Computed properties of Ti2TaW3Al10 (P4mm)

This crystal was built from Ti2NbW3Al10 (P4mm; itself made from Ti3Al5 by substitution) by replacing Nb by Ta.

Method
Structure relaxed by LDA in the program VASP. Also run on that structure: rSCAN (VASP). Relaxed separately: the machine-learned potential PET-MAD-S 1.6.

Computing times, on virtual CPUs of a shared server
Method | k-points | One run
LDA (VASP) | 8×8×2 | 4.3 min on 2 CPUs
rSCAN (VASP) | 8×8×2 | 10 min on 2 CPUs
PET-MAD-S 1.6 | n/a | under 1 s on 1 CPU
One run is the wall time to compute the 16-atom cell from scratch, at fixed geometry with those k-points, plus any analysis of its bands, orbitals and charges, which differs between methods.

The density of states is a broadened average over interpolated bands, and can be 20% or more from the value at the Fermi level itself.

Properties
Formation energy (eV/atom): LDA gives −0.210, PET-MAD-S 1.6 gives −0.214
Volume per atom (Å³): LDA gives 14.94, PET-MAD-S 1.6 gives 15.41
Density of states within 0.4 eV of E_F (states/eV per atom): LDA gives 0.51, rSCAN gives 0.46

It has no band gap in LDA, and the states at the Fermi level are mainly W d and Ti d.

Stability
At 0 K, PET-MAD-S 1.6 finds almost no stiffness against one strain.

Structure
The crystal is tetragonal (P4mm). Its primitive cell in POSCAR format:
Ti2TaW3Al10
1.0
0 -2.7023 2.7023
0 2.7023 2.7023
-16.3651 0 0
Al Ti Ta W
10 2 1 3
Direct
0 0.5 0.1241
0 0.5 0.372
0.5 0 0.1241
0.5 0 0.372
0 0 0.0026
0 0.5 0.6295
0 0.5 0.8746
0.5 0 0.6295
0.5 0 0.8746
0 0 0.4969
0 0 0.2479
0.5 0.5 0.751
0.5 0.5 0.5059
0.5 0.5 0.9943
0.5 0.5 0.2484
0 0 0.7525